Relaxed structures: YAlO3

In YAlO3, every Y atom was replaced by Sc, La or Lu. Each began in the structure of YAlO3, and the atoms and the lattice relaxed within its symmetry.

ScAlO3 (I4/mcm), held on the lattice of YAlO3, relaxed in PBE (Quantum ESPRESSO):
{"group": "I4/mcm", "cell": {"a": 5.242, "c": 7.466}, "sites": [["Al", "4c", 0, 0, 0], ["O", "4a", 0, 0, 0.25], ["O", "8h", 0.1719, 0.3281, 0], ["Sc", "4b", 0, 0.5, 0.25]]}
